Relaxed structures: La4SnGe3

Biaxial strain was applied to La4SnGe3 in the (010) plane. Positive strain is tensile. Indices refer to the conventional cell of the ordered crystal (Cm). The atoms and the rest of the lattice relaxed, so that the only stress is the imposed one.

La4SnGe3 (Cm), relaxed in HSE06:
{"group": "Cm", "cell": {"a": 9.38, "b": 8.376, "c": 6.209, "beta": 112.25}, "sites": [["Ge", "2a", 0.3367, 0.5, 0.849], ["Ge", "4b", 0.4153, 0.2569, 0.1626], ["La", "2a", 0.1908, 0, 0.265], ["La", "2a", 0.1957, 0.5, 0.2808], ["La", "4b", 0.0553, 0.2512, 0.7201], ["Sn", "2a", 0.3357, 0, 0.8398]]}

La4SnGe3 (Cm), relaxed in HSE12s:
{"group": "Cm", "cell": {"a": 9.391, "b": 8.385, "c": 6.217, "beta": 112.25}, "sites": [["Ge", "2a", 0.3369, 0.5, 0.8499], ["Ge", "4b", 0.4149, 0.2571, 0.1613], ["La", "2a", 0.191, 0, 0.2657], ["La", "2a", 0.1957, 0.5, 0.2809], ["La", "4b", 0.0552, 0.251, 0.7199], ["Sn", "2a", 0.3361, 0, 0.8412]]}

La4SnGe3 (Cm), -1% biaxial strain in the (010) plane, relaxed in r2SCAN:
{"group": "Cm", "cell": {"a": 9.312, "b": 8.47, "c": 6.153, "beta": 112.3}, "sites": [["Ge", "2a", 0.3359, 0.5, 0.8469], ["Ge", "4b", 0.4155, 0.2569, 0.1636], ["La", "2a", 0.1901, 0, 0.264], ["La", "2a", 0.1962, 0.5, 0.282], ["La", "4b", 0.0555, 0.2511, 0.7205], ["Sn", "2a", 0.3358, 0, 0.839]]}

La4SnGe3 (Cm), -1% biaxial strain in the (010) plane, relaxed in PBEsol:
{"group": "Cm", "cell": {"a": 9.182, "b": 8.354, "c": 6.073, "beta": 112.27}, "sites": [["Ge", "2a", 0.3357, 0.5, 0.847], ["Ge", "4b", 0.4152, 0.2576, 0.1623], ["La", "2a", 0.1908, 0, 0.2651], ["La", "2a", 0.1959, 0.5, 0.2829], ["La", "4b", 0.0553, 0.2505, 0.7197], ["Sn", "2a", 0.3366, 0, 0.8408]]}

La4SnGe3 (Cm), -1% biaxial strain in the (010) plane, relaxed in HSE06:
{"group": "Cm", "cell": {"a": 9.287, "b": 8.427, "c": 6.146, "beta": 112.26}, "sites": [["Ge", "2a", 0.3365, 0.5, 0.8485], ["Ge", "4b", 0.4152, 0.2568, 0.1624], ["La", "2a", 0.1906, 0, 0.2651], ["La", "2a", 0.1961, 0.5, 0.2817], ["La", "4b", 0.0553, 0.2512, 0.7202], ["Sn", "2a", 0.3357, 0, 0.8395]]}

La4SnGe3 (Cm), -1% biaxial strain in the (010) plane, relaxed in HSE12s:
{"group": "Cm", "cell": {"a": 9.297, "b": 8.436, "c": 6.155, "beta": 112.25}, "sites": [["Ge", "2a", 0.3367, 0.5, 0.8493], ["Ge", "4b", 0.4149, 0.2569, 0.1611], ["La", "2a", 0.1908, 0, 0.2658], ["La", "2a", 0.1961, 0.5, 0.2818], ["La", "4b", 0.0552, 0.251, 0.72], ["Sn", "2a", 0.3361, 0, 0.8409]]}

La4SnGe3 (Cm), -2% biaxial strain in the (010) plane, relaxed in r2SCAN:
{"group": "Cm", "cell": {"a": 9.218, "b": 8.538, "c": 6.091, "beta": 112.3}, "sites": [["Ge", "2a", 0.3356, 0.5, 0.8462], ["Ge", "4b", 0.4155, 0.2567, 0.1638], ["La", "2a", 0.1897, 0, 0.2637], ["La", "2a", 0.1967, 0.5, 0.2827], ["La", "4b", 0.0556, 0.2511, 0.7208], ["Sn", "2a", 0.3357, 0, 0.8383]]}

La4SnGe3 (Cm), -2% biaxial strain in the (010) plane, relaxed in PBEsol:
{"group": "Cm", "cell": {"a": 9.089, "b": 8.423, "c": 6.012, "beta": 112.27}, "sites": [["Ge", "2a", 0.3354, 0.5, 0.8467], ["Ge", "4b", 0.4152, 0.2573, 0.1622], ["La", "2a", 0.1905, 0, 0.2648], ["La", "2a", 0.1964, 0.5, 0.2837], ["La", "4b", 0.0553, 0.2505, 0.72], ["Sn", "2a", 0.3367, 0, 0.8403]]}

La4SnGe3 (Cm), -2% biaxial strain in the (010) plane, relaxed in HSE06:
{"group": "Cm", "cell": {"a": 9.193, "b": 8.484, "c": 6.084, "beta": 112.26}, "sites": [["Ge", "2a", 0.3362, 0.5, 0.8481], ["Ge", "4b", 0.4152, 0.2566, 0.1623], ["La", "2a", 0.1904, 0, 0.2651], ["La", "2a", 0.1966, 0.5, 0.2824], ["La", "4b", 0.0553, 0.2512, 0.7204], ["Sn", "2a", 0.3357, 0, 0.8391]]}

La4SnGe3 (Cm), -2% biaxial strain in the (010) plane, relaxed in HSE12s:
{"group": "Cm", "cell": {"a": 9.203, "b": 8.494, "c": 6.093, "beta": 112.25}, "sites": [["Ge", "2a", 0.3365, 0.5, 0.8489], ["Ge", "4b", 0.4149, 0.2568, 0.161], ["La", "2a", 0.1906, 0, 0.2658], ["La", "2a", 0.1966, 0.5, 0.2825], ["La", "4b", 0.0552, 0.251, 0.7201], ["Sn", "2a", 0.3362, 0, 0.8405]]}

La4SnGe3 (Cm), -3% biaxial strain in the (010) plane, relaxed in r2SCAN:
{"group": "Cm", "cell": {"a": 9.124, "b": 8.616, "c": 6.029, "beta": 112.3}, "sites": [["Ge", "2a", 0.3352, 0.5, 0.8454], ["Ge", "4b", 0.4156, 0.2563, 0.1642], ["La", "2a", 0.1892, 0, 0.2632], ["La", "2a", 0.1972, 0.5, 0.2833], ["La", "4b", 0.0557, 0.2512, 0.7212], ["Sn", "2a", 0.3357, 0, 0.8373]]}

La4SnGe3 (Cm), -3% biaxial strain in the (010) plane, relaxed in PBEsol:
{"group": "Cm", "cell": {"a": 8.996, "b": 8.501, "c": 5.95, "beta": 112.27}, "sites": [["Ge", "2a", 0.3351, 0.5, 0.8464], ["Ge", "4b", 0.4151, 0.257, 0.1622], ["La", "2a", 0.1901, 0, 0.2644], ["La", "2a", 0.197, 0.5, 0.2846], ["La", "4b", 0.0554, 0.2505, 0.7202], ["Sn", "2a", 0.3367, 0, 0.8396]]}

La4SnGe3 (Cm), -3% biaxial strain in the (010) plane, relaxed in HSE06:
{"group": "Cm", "cell": {"a": 9.099, "b": 8.548, "c": 6.022, "beta": 112.26}, "sites": [["Ge", "2a", 0.336, 0.5, 0.8478], ["Ge", "4b", 0.4152, 0.2564, 0.1622], ["La", "2a", 0.1901, 0, 0.2648], ["La", "2a", 0.1971, 0.5, 0.2831], ["La", "4b", 0.0554, 0.2512, 0.7207], ["Sn", "2a", 0.3358, 0, 0.8386]]}

La4SnGe3 (Cm), -3% biaxial strain in the (010) plane, relaxed in HSE12s:
{"group": "Cm", "cell": {"a": 9.109, "b": 8.559, "c": 6.03, "beta": 112.25}, "sites": [["Ge", "2a", 0.3362, 0.5, 0.8487], ["Ge", "4b", 0.4148, 0.2566, 0.1609], ["La", "2a", 0.1903, 0, 0.2656], ["La", "2a", 0.1971, 0.5, 0.2832], ["La", "4b", 0.0553, 0.251, 0.7203], ["Sn", "2a", 0.3362, 0, 0.8401]]}

La4SnGe3 (Cm), -3% biaxial strain in the (010) plane, other dimensions held, relaxed in r2SCAN:
{"group": "Cm", "cell": {"a": 9.124, "b": 8.412, "c": 6.029, "beta": 112.3}, "sites": [["Ge", "2a", 0.3357, 0.5, 0.8472], ["Ge", "4b", 0.4153, 0.257, 0.1627], ["La", "2a", 0.1905, 0, 0.2649], ["La", "2a", 0.1967, 0.5, 0.2845], ["La", "4b", 0.0552, 0.2509, 0.7193], ["Sn", "2a", 0.3362, 0, 0.8393]]}

La4SnGe3 (Cm), -3% biaxial strain in the (010) plane, other dimensions held, relaxed in PBEsol:
{"group": "Cm", "cell": {"a": 8.996, "b": 8.293, "c": 5.95, "beta": 112.27}, "sites": [["Ge", "2a", 0.3354, 0.5, 0.8474], ["Ge", "4b", 0.415, 0.2577, 0.1614], ["La", "2a", 0.1913, 0, 0.2662], ["La", "2a", 0.1964, 0.5, 0.2858], ["La", "4b", 0.0549, 0.2502, 0.7182], ["Sn", "2a", 0.3372, 0, 0.8413]]}

La4SnGe3 (Cm), -3% biaxial strain in the (010) plane, other dimensions held, relaxed in HSE06:
{"group": "Cm", "cell": {"a": 9.099, "b": 8.375, "c": 6.022, "beta": 112.26}, "sites": [["Ge", "2a", 0.3362, 0.5, 0.8484], ["Ge", "4b", 0.4151, 0.2568, 0.1617], ["La", "2a", 0.1909, 0, 0.2659], ["La", "2a", 0.1967, 0.5, 0.2841], ["La", "4b", 0.055, 0.2511, 0.7192], ["Sn", "2a", 0.3361, 0, 0.8398]]}

La4SnGe3 (Cm), -3% biaxial strain in the (010) plane, other dimensions held, relaxed in HSE12s:
{"group": "Cm", "cell": {"a": 9.109, "b": 8.384, "c": 6.03, "beta": 112.25}, "sites": [["Ge", "2a", 0.3364, 0.5, 0.8492], ["Ge", "4b", 0.4147, 0.2569, 0.1605], ["La", "2a", 0.1911, 0, 0.2667], ["La", "2a", 0.1967, 0.5, 0.2842], ["La", "4b", 0.0549, 0.2508, 0.7189], ["Sn", "2a", 0.3365, 0, 0.8411]]}
